Relaxed structures: PtAu3In2

Films of PtAu3In2 with (100) faces were cut to different thicknesses. Each has the bulk's composition, and bare surfaces. Indices refer to the conventional cell of the ordered crystal (C2/m). The in-plane lattice was held at the bulk's, and all atoms relaxed.

The (100) surface of PtAu3In2 (C2/m), 6.3 Å film, relaxed in r2SCAN:
12
Lattice="3.4893 0 0 0 10.5413 0 0 0 18.8409" pbc="T T F"
In 1.745 1.145 6.558
Au 0 4.379 7.35
Au 1.745 6.427 7.789
In 0 8.521 8.228
Pt 0 0.596 8.529
Au 1.745 2.883 8.809
Au 0 5.418 10.031
Pt 1.745 7.705 10.312
In 1.745 10.322 10.613
Au 0 1.874 11.052
Au 1.745 3.922 11.491
In 0 7.156 12.283

The (100) surface of PtAu3In2 (C2/m), 6.3 Å film, relaxed in PBEsol:
12
Lattice="3.3754 0 0 0 10.5483 0 0 0 18.8409" pbc="T T F"
In 1.688 1.724 6.669
Au 0 4.127 7.106
Au 1.688 6.323 7.72
In 0 8.548 8.226
Pt 0 0.688 8.562
Au 1.688 3.05 9.122
Au 0 5.257 9.718
Pt 1.688 7.619 10.279
In 1.688 10.308 10.615
Au 0 1.984 11.121
Au 1.688 4.18 11.735
In 0 6.583 12.172

The (100) surface of PtAu3In2 (C2/m), 12.7 Å film, relaxed in r2SCAN:
24
Lattice="3.4893 0 0 0 10.5413 0 0 0 25.1726" pbc="T T F"
In 1.745 1.953 6.727
Au 0 4.033 7.244
Pt 0 0.078 7.558
Au 1.745 6.033 8.079
In 0 8.143 8.586
Au 1.745 3.45 9.383
In 1.745 0.225 9.597
Au 0 5.864 10.365
Pt 1.745 8.269 10.91
Au 0 1.982 10.99
Au 1.745 4.362 12.021
In 0 9.852 12.258
In 0 6.751 12.914
Au 1.745 1.7 13.151
Au 0 4.08 14.183
Pt 1.745 8.334 14.263
Au 0 0.198 14.807
In 1.745 5.837 15.575
Au 1.745 2.612 15.789
In 0 8.46 16.587
Au 1.745 0.029 17.094
Pt 0 5.984 17.614
Au 0 2.029 17.929
In 1.745 4.109 18.445

The (100) surface of PtAu3In2 (C2/m), 12.7 Å film, relaxed in PBEsol:
24
Lattice="3.3754 0 0 0 10.5483 0 0 0 25.1726" pbc="T T F"
In 1.688 1.985 6.744
Au 0 4.094 7.188
Pt 0 0.092 7.571
Au 1.688 6.09 8.031
In 0 8.192 8.605
Au 1.688 3.541 9.354
In 1.688 0.268 9.649
Au 0 5.861 10.317
Pt 1.688 8.257 10.926
Au 0 2.083 10.988
Au 1.688 4.376 12.02
In 0 9.884 12.296
In 0 6.73 12.877
Au 1.688 1.69 13.152
Au 0 3.983 14.184
Pt 1.688 8.358 14.247
Au 0 0.205 14.856
In 1.688 5.798 15.524
Au 1.688 2.525 15.818
In 0 8.423 16.567
Au 1.688 10.524 17.141
Pt 0 5.974 17.602
Au 0 1.972 17.985
In 1.688 4.081 18.429

The (100) surface of PtAu3In2 (C2/m), 19.0 Å film, relaxed in r2SCAN:
36
Lattice="3.4893 0 0 0 10.5413 0 0 0 31.5042" pbc="T T F"
In 1.745 1.825 6.689
Au 0 3.933 7.335
Pt 0 10.471 7.555
Au 1.745 6.059 7.978
In 0 8.091 8.886
Au 1.745 3.054 9.397
In 1.745 0.239 9.6
Au 0 5.331 10.023
Pt 1.745 8.526 11.084
Au 0 1.906 11.245
Au 1.745 4.349 11.995
In 0 6.666 12.404
In 0 10.011 12.714
Au 1.745 1.73 13.445
Pt 1.745 8.121 13.921
Au 0 4.049 14.134
Au 0 0.743 15.386
In 1.745 5.854 15.488
In 0 8.51 16.016
Au 1.745 3.079 16.118
Au 1.745 10.314 17.37
Pt 0 6.243 17.583
Au 0 2.093 18.059
In 1.745 4.353 18.79
In 1.745 7.698 19.1
Au 0 10.014 19.51
Au 1.745 1.916 20.259
Pt 0 5.837 20.42
Au 1.745 9.033 21.482
In 0 3.583 21.905
Au 0 0.768 22.107
In 1.745 6.273 22.619
Au 0 8.304 23.526
Pt 1.745 3.892 23.949
Au 1.745 10.43 24.169
In 0 1.998 24.815

The (100) surface of PtAu3In2 (C2/m), 19.0 Å film, relaxed in PBEsol:
36
Lattice="3.3754 0 0 0 10.5483 0 0 0 31.5042" pbc="T T F"
In 1.688 1.821 6.658
Au 0 3.953 7.278
Pt 0 10.457 7.535
Au 1.688 6.069 7.906
In 0 8.097 8.856
Au 1.688 3.07 9.333
In 1.688 0.245 9.619
Au 0 5.362 9.979
Pt 1.688 8.502 11.078
Au 0 1.944 11.222
Au 1.688 4.311 11.933
In 0 6.628 12.408
In 0 10.032 12.707
Au 1.688 1.738 13.435
Pt 1.688 8.139 13.923
Au 0 4.021 14.102
Au 0 0.746 15.391
In 1.688 5.85 15.454
Au 1.688 3.079 16.113
In 0 8.523 16.05
Au 1.688 10.352 17.402
Pt 0 6.234 17.581
Au 0 2.086 18.069
In 1.688 4.341 18.797
In 1.688 7.745 19.096
Au 0 10.062 19.571
Au 1.688 1.881 20.283
Pt 0 5.871 20.426
Au 1.688 9.011 21.525
In 0 3.58 21.885
Au 0 0.754 22.171
In 1.688 6.277 22.648
Au 0 8.305 23.598
Pt 1.688 3.916 23.969
Au 1.688 10.42 24.226
In 0 2.004 24.846
